Relaxed structures: Cd2SeTe

In Cd2SeTe, every Cd atom was replaced by Ge, Hg or Pb. Each began in the structure of Cd2SeTe, and the atoms and the lattice relaxed within its symmetry.

Ge2SeTe (I-42d), unstable to distortion according to a learned potential, relaxed in PBEsol:
{"group": "I-42d", "cell": {"a": 5.468, "c": 15.372}, "sites": [["Ge", "8d", 0.2127, 0.75, 0.625], ["Se", "4b", 0, 0, 0.5], ["Te", "4a", 0, 0, 0]]}

Hg2SeTe (I-42d), relaxed in HSE06:
{"group": "I-42d", "cell": {"a": 6.372, "c": 12.733}, "sites": [["Hg", "8d", 0.2314, 0.75, 0.625], ["Se", "4b", 0, 0, 0.5], ["Te", "4a", 0, 0, 0]]}

Pb2SeTe (I-42d), unstable to distortion according to a learned potential, relaxed in r2SCAN:
{"group": "I-42d", "cell": {"a": 7.046, "c": 14.162}, "sites": [["Pb", "8d", 0.2263, 0.75, 0.625], ["Se", "4b", 0, 0, 0.5], ["Te", "4a", 0, 0, 0]]}

Pb2SeTe (I-42d), unstable to distortion according to a learned potential, relaxed in PBEsol:
{"group": "I-42d", "cell": {"a": 6.979, "c": 14.012}, "sites": [["Pb", "8d", 0.2268, 0.75, 0.625], ["Se", "4b", 0, 0, 0.5], ["Te", "4a", 0, 0, 0]]}

Pb2SeTe (I-42d), unstable to distortion according to a learned potential, relaxed in HSE06:
{"group": "I-42d", "cell": {"a": 7.067, "c": 14.125}, "sites": [["Pb", "8d", 0.2271, 0.75, 0.625], ["Se", "4b", 0, 0, 0.5], ["Te", "4a", 0, 0, 0]]}

Hg2SeTe (I-42d), held on the lattice of Cd2SeTe, relaxed in HSE06:
{"group": "I-42d", "cell": {"a": 6.354, "c": 12.688}, "sites": [["Hg", "8d", 0.2313, 0.75, 0.625], ["Se", "4b", 0, 0, 0.5], ["Te", "4a", 0, 0, 0]]}
